Trigonal Sn2HfSiO6 from first principles

The starting structure is that of SnHfO3 (R-3), with 1/2 of the Hf replaced by Si in one ordered arrangement.

Structure relaxed by r2SCAN+rVV10 in our DFT code. Also run on that structure: G0W0@HSE06 (VASP) and TASK (GPAW). Relaxed separately: rVV10 (our DFT code).

Computing times, on virtual CPUs of a shared AMD EPYC server
Method | k-points | One run
r2SCAN+rVV10 (our DFT code) | 6×6×6 | 74 s on 1 CPU
r2SCAN+rVV10 (VASP) | 6×6×6 | not given
rVV10 (our DFT code) | 6×6×6 | 62 s on 1 CPU
SCAN (VASP) | 6×6×6 | not given
TASK (GPAW) | 6×6×6 | not given
HSE06 (our DFT code) | 3×3×3 | 36 s on 1 CPU
sX-LDA (VASP) | 3×3×3 | not given
G0W0@HSE06 (VASP) | 3×3×3 | not given
evGW0@r2SCAN (VASP) | 3×3×3 | not given
G0W0+BSE (VASP) | 6×6×6 | not given
One run is the wall time to compute the 10-atom cell from scratch, at fixed geometry with those k-points, plus any analysis of its bands, orbitals and charges, which differs between methods. Semilocal runs correct the energies, forces and stresses of sX-LDA (VASP) for a coarse k-mesh, and a single run's time leaves them out. The time of a method with +BSE in its name includes its semilocal bands and screening, but not the run whose gap it borrows.

The G0W0@HSE06 gap is rough, as its basis and k-mesh aren't fully converged. TASK is a meta-GGA for band gaps, whose exchange depends strongly on the kinetic energy density, with LDA correlation.

Property | Method and value
Band gap (eV) | r2SCAN+rVV10 gives 2.26, G0W0@HSE06 gives 3.63, rVV10 gives 2.07, TASK gives 3.39
Formation energy (eV/atom) | r2SCAN+rVV10 gives −2.488, rVV10 gives −2.397
Volume per atom (Å³) | r2SCAN+rVV10 gives 15.11, rVV10 gives 15.65
Bulk modulus (GPa) | rVV10 gives 46
Harmonic-mean electron mass (m_e) | r2SCAN+rVV10 gives 0.957, rVV10 gives 0.975, TASK gives 1.058
Harmonic-mean hole mass (m_e) | r2SCAN+rVV10 gives 0.47, rVV10 gives 0.52, TASK gives 0.49
Shear modulus (GPa) | rVV10 gives 28

In r2SCAN+rVV10 the gap is indirect; the valence edge is mainly Sn s and O p. The self-consistent evGW0@r2SCAN in the program VASP gives a band gap of 3.41 eV. Excitons were added by the Bethe-Salpeter equation (G0W0+BSE, in VASP), on r2SCAN bands moved rigidly to the gap of G0W0@HSE06. In tests, such excitons' binding energies lay 10 to 90% above those of published calculations. The ions are held still. In a polar crystal their screening weakens the real binding, at times severalfold if it is well under 1 eV. The equation's k-mesh and limited bands can put its refractive index 5% off, or 10% near the absorption edge. Too narrow a borrowed gap puts the excitons too low by as much, and an index too high. In G0W0+BSE, the lowest direct exciton's binding energy is 0.46 eV, the lowest bright exciton's energy is 4.41 eV and the mean refractive index at 589 nm is 2.17. The binding energy counts from the smallest direct gap, and that exciton is bright.

At 0 K, r2SCAN+rVV10 finds no imaginary vibration at the zone centre.

Trigonal, R3 (No. 146, hexagonal axes), with a = 5.065 Å, c = 20.408 Å
O 9b (0.0396, 0.3770, 0.0502), 9b (0.2896, 0.2959, 0.2828)
Si 3a (0, 0, 0.3330)
Sn 3a (0, 0, 0.1063), 3a (0, 0, 0.8943)
Hf 3a (0, 0, 0.6674)

Hf has 6 O at 2.05 to 2.06 Å; Si has 6 O at 1.80 Å; Sn has 3 O at 2.14 to 2.15 Å.